Relaxed structures: CoPd3Se6

In CoPd3Se6, one Pd atom in 12 (8-fold site) was replaced by Fe, Sn or Pt. All runs used one cell of 40 atoms, in which the atoms and the lattice relaxed.

Fe substituting for Pd (8-fold site) in CoPd3Se6 (R-3), 1 in 12, spin-polarized, relaxed in r2SCAN:
{"group": "R-3", "cell": {"a": 12.73, "c": 16.756}, "sites": [["Co", "3a", 0, 0, 0], ["Co", "9e", 0, 0.5, 0], ["Fe", "3b", 0, 0, 0.5], ["Pd", "6c", 0, 0, 0.3297], ["Pd", "9d", 0, 0.5, 0.5], ["Pd", "18f", 0.0008, 0.5015, 0.3275], ["Se", "18f", 0.0013, 0.3426, 0.9219], ["Se", "18f", 0.0042, 0.8434, 0.923], ["Se", "18f", 0.0076, 0.8314, 0.2561], ["Se", "18f", 0.0113, 0.173, 0.4134]]}

Fe substituting for Pd (8-fold site) in CoPd3Se6 (R-3), 1 in 12, spin-polarized, relaxed in PBEsol:
{"group": "R-3", "cell": {"a": 12.708, "c": 15.794}, "sites": [["Co", "3a", 0, 0, 0], ["Co", "9e", 0, 0.5, 0], ["Fe", "3b", 0, 0, 0.5], ["Pd", "6c", 0, 0, 0.3281], ["Pd", "9d", 0, 0.5, 0.5], ["Pd", "18f", 0.0025, 0.5014, 0.3253], ["Se", "18f", 0.0005, 0.8438, 0.9195], ["Se", "18f", 0.0011, 0.3452, 0.9201], ["Se", "18f", 0.0119, 0.1719, 0.4187], ["Se", "18f", 0.0121, 0.8342, 0.2519]]}

Sn substituting for Pd (8-fold site) in CoPd3Se6 (R-3), 1 in 12, relaxed in r2SCAN:
{"group": "R-3", "cell": {"a": 12.731, "c": 17.602}, "sites": [["Co", "3a", 0, 0, 0], ["Co", "9e", 0, 0.5, 0], ["Pd", "6c", 0, 0, 0.3193], ["Pd", "9d", 0, 0.5, 0.5], ["Pd", "18f", 0.0028, 0.5032, 0.6675], ["Se", "18f", 0.0003, 0.3408, 0.9237], ["Se", "18f", 0.0005, 0.8422, 0.9251], ["Se", "18f", 0.0072, 0.8269, 0.2531], ["Se", "18f", 0.0083, 0.1721, 0.3984], ["Sn", "3b", 0, 0, 0.5]]}

Sn substituting for Pd (8-fold site) in CoPd3Se6 (R-3), 1 in 12, relaxed in PBEsol:
{"group": "R-3", "cell": {"a": 12.752, "c": 16.706}, "sites": [["Co", "3a", 0, 0, 0], ["Co", "9e", 0, 0.5, 0], ["Pd", "6c", 0, 0, 0.3202], ["Pd", "9d", 0, 0.5, 0.5], ["Pd", "18f", 0.0037, 0.5032, 0.6686], ["Se", "18f", 0, 0.156, 0.0775], ["Se", "18f", 0.0005, 0.6585, 0.0786], ["Se", "18f", 0.0088, 0.1766, 0.4008], ["Se", "18f", 0.0095, 0.8287, 0.2524], ["Sn", "3b", 0, 0, 0.5]]}

Pt substituting for Pd (8-fold site) in CoPd3Se6 (R-3), 1 in 12, relaxed in r2SCAN (doubtful: two programs disagree under PBEsol):
{"group": "R-3", "cell": {"a": 12.735, "c": 16.806}, "sites": [["Co", "3a", 0, 0, 0], ["Co", "9e", 0, 0.5, 0], ["Pd", "6c", 0, 0, 0.3269], ["Pd", "9d", 0, 0.5, 0.5], ["Pd", "18f", 0.0003, 0.4986, 0.3284], ["Pt", "3b", 0, 0, 0.5], ["Se", "18f", 0.0015, 0.8429, 0.9224], ["Se", "18f", 0.0036, 0.3443, 0.923], ["Se", "18f", 0.0086, 0.8314, 0.2548], ["Se", "18f", 0.0095, 0.1732, 0.4121]]}

Pt substituting for Pd (8-fold site) in CoPd3Se6 (R-3), 1 in 12, relaxed in PBEsol (doubtful: two programs disagree under PBEsol):
{"group": "R-3", "cell": {"a": 12.727, "c": 16.007}, "sites": [["Co", "3a", 0, 0, 0], ["Co", "9e", 0, 0.5, 0], ["Pd", "6c", 0, 0, 0.326], ["Pd", "9d", 0, 0.5, 0.5], ["Pd", "18f", 0.0003, 0.4991, 0.3272], ["Pt", "3b", 0, 0, 0.5], ["Se", "18f", 0.0003, 0.1561, 0.0801], ["Se", "18f", 0.0013, 0.3449, 0.9203], ["Se", "18f", 0.0106, 0.1772, 0.4146], ["Se", "18f", 0.0113, 0.8333, 0.2524]]}
